Relaxed structures: CdZn5SeTe5

In CdZn5SeTe5, every Cd atom was replaced by Hg or Pb. Each began in the structure of CdZn5SeTe5, and the atoms and the lattice relaxed within its symmetry.

PbZn5SeTe5 (P3m1), unstable to distortion according to a learned potential, relaxed in PBEsol:
{"group": "P3m1", "cell": {"a": 4.253, "c": 22.373}, "sites": [["Pb", "1b", "1/3", "2/3", 0.3328], ["Se", "1b", "1/3", "2/3", 0.108], ["Te", "1b", "1/3", "2/3", 0.4819], ["Te", "1b", "1/3", "2/3", 0.7993], ["Te", "1c", "2/3", "1/3", 0.2548], ["Te", "1c", "2/3", "1/3", 0.6414], ["Te", "1c", "2/3", "1/3", 0.9575], ["Zn", "1b", "1/3", "2/3", 0.6806], ["Zn", "1b", "1/3", "2/3", 0.9972], ["Zn", "1c", "2/3", "1/3", 0.1352], ["Zn", "1c", "2/3", "1/3", 0.5227], ["Zn", "1c", "2/3", "1/3", 0.8386]]}

PbZn5SeTe5 (P3m1), held on the lattice of CdZn5SeTe5, relaxed in PBEsol:
{"group": "P3m1", "cell": {"a": 4.274, "c": 21.199}, "sites": [["Pb", "1b", "1/3", "2/3", 0.3335], ["Se", "1b", "1/3", "2/3", 0.1109], ["Te", "1b", "1/3", "2/3", 0.4828], ["Te", "1b", "1/3", "2/3", 0.8007], ["Te", "1c", "2/3", "1/3", 0.2551], ["Te", "1c", "2/3", "1/3", 0.6424], ["Te", "1c", "2/3", "1/3", 0.9594], ["Zn", "1b", "1/3", "2/3", 0.6786], ["Zn", "1b", "1/3", "2/3", 0.9968], ["Zn", "1c", "2/3", "1/3", 0.1323], ["Zn", "1c", "2/3", "1/3", 0.5204], ["Zn", "1c", "2/3", "1/3", 0.8371]]}
